Crystal record: ScNiO3 (Pnma)

The starting structure is that of MnTiO3 (Pnma), with Mn replaced by Ni, and Ti replaced by Sc.

Method
VASP relaxed the atoms and the lattice in PBE+U, with PBE PAW potentials (O, Sc_sv, Ni_pv), a 520 eV cutoff, Gaussian smearing of 0.05 eV, U = 6.2 eV on Ni d and 4×3×4 k-points along the computed cell's own vectors. r2SCAN was run once at that geometry, with no U, from the same starting spins. The spins are collinear and spin–orbit coupling is left out, so no moment has an orbital part. An atom's moment is the part within a sphere round it, so the atoms' moments needn't add up to the cell's. In a test, such moments on V to Ni lay typically 0.2 to 0.4 μB from measured ordered moments. In a test, a search of spin orders like the one below ended with antiparallel spins for three in four known antiferromagnets, and with parallel ones for seven in eight ferromagnets.

Computing times, on virtual CPUs of a shared Intel Xeon server
Method | k-points | Work | Runs | Total CPU time
PBE+U (VASP) | 4×3×4 | 1 cell of 20 atoms, relaxed | 21 | 8.6 h
r2SCAN (VASP) | 4×3×4 | 1 cell of 20 atoms, fixed geometry | 1 | 40 min
A total includes any relaxation, mostly from another method's geometry, and further runs for band edges, spin states, other properties or references, whose cells and meshes can differ.

A machine-learned potential finds that the relaxed structure, once disturbed, distorts and gains about 181 meV per atom or more. The PBE+U formation energy is against the pure elements, each relaxed by the same method but with no U on Ni. It includes the fitted corrections of Wang et al. (2021) that the Materials Project uses: −0.687 eV for each O and −2.541 eV for each Ni. In a test on known compounds, such values lay typically 0.05 eV per atom from measured enthalpies, and over 0.18 in one case of ten. It doesn't show whether the crystal is stable against other compounds.

Results
Net spin moment of the 20-atom cell: PBE+U gives 12.00 μB, r2SCAN gives 12.00 μB
Formation energy: PBE+U gives −2.237 eV/atom
Volume: PBE+U gives 11.42 Å³ per atom

In PBE+U the state given has parallel spins, and a gap at the computed k-points. Its spins started with sizes of 1 μB on Ni. The crystal was first relaxed from a start with parallel spins, and two other patterns of signs were then tried at that geometry. The first state is the one given. The nearest other had antiparallel spins that cancel, and lay 546 meV per atom of Ni above it. An order that wasn't tried may lie lower. The relaxation kept the symmetry of the atoms and their starting spins. Any distortions of under 0.02 Å were then averaged out.

Structure
The crystal is orthorhombic, Pnma (No. 62), with a = 5.361 Å, b = 8.001 Å, c = 5.327 Å. These and the sites are of the conventional cell, and the computed one has 20 atoms.

Element | Site | Position | Spin moment in PBE+U (μB) | Spin moment in r2SCAN (μB)
O | 4c | 0.0857, 1/4, 0.8907 | 0.09 | 0.23
O | 8d | 0.1375, 0.0662, 0.3647 | 0.44 | 0.40
Sc | 4a | 0, 0, 0 | 0.01 | −0.02
Ni | 4c | 0.0362, 3/4, 0.4662 | 1.80 | 1.82